TaGe2Sb (P3m1)

TaGe2Sb was built from VGe2Sb (P3m1; itself made from SiC by substitution) by replacing V by Ta.

Method
The geometry is from r2SCAN+D3(BJ) (VASP, 500 eV cutoff) under symmetry constraints. Single-point runs followed with LDA (GPAW). Values from rev-vdW-DF2 (VASP) follow a separate relaxation.

Computing times, on virtual CPUs of a shared Intel Xeon server
Method | k-points | One run
r2SCAN+D3(BJ) (VASP) | 10×10×2 | not given
r2SCAN+D3(BJ) (GPAW) | 10×10×2 | 20 min on 8 CPUs
rev-vdW-DF2 (VASP) | 10×10×2 | not given
LDA (GPAW) | 10×10×2 | 3.3 min on 4 CPUs
rSCAN (VASP) | 10×10×2 | not given
One run is the wall time to compute the 12-atom cell from scratch, at fixed geometry with those k-points, plus any analysis of its bands, orbitals and charges, which differs between methods.

A machine-learned potential finds that this structure, once disturbed, distorts and gains at least 260 meV per atom. The density of states is a broadened average over interpolated bands, and can be 20% or more from the value at the Fermi level itself.

Structure
data_TaGe2Sb
_symmetry_space_group_name_H-M 'P3m1'
_symmetry_Int_Tables_number 156
_cell_length_a 4.053
_cell_length_b 4.053
_cell_length_c 20.532
_cell_angle_alpha 90
_cell_angle_beta 90
_cell_angle_gamma 120
loop_
_atom_site_label
_atom_site_fract_x
_atom_site_fract_y
_atom_site_fract_z
Ta1 0.6667 0.3333 0.3754
Ta2 0 0 0.4526
Ta3 0 0 0.0651
Ge1 0 0 0.9306
Ge2 0 0 0.3162
Ge3 0.3333 0.6667 0.6966
Ge4 0.6667 0.3333 0.2441
Ge5 0.6667 0.3333 0.5044
Ge6 0.3333 0.6667 0.0131
Sb1 0.3333 0.6667 0.8618
Sb2 0.6667 0.3333 0.6345
Sb3 0.3333 0.6667 0.1518

Stability
In r2SCAN+D3(BJ) it is unstable against its elements.

Properties
Property | r2SCAN+D3(BJ) | rev-vdW-DF2 | LDA
Formation energy (eV/atom) | 0.367 | 0.352 | n/a
Volume per atom (Å³) | 24.34 | 24.67 | n/a
Density of states within 0.4 eV of E_F (states/eV per atom) | 0.47 | 0.56 | 0.53

It has no band gap in r2SCAN+D3(BJ).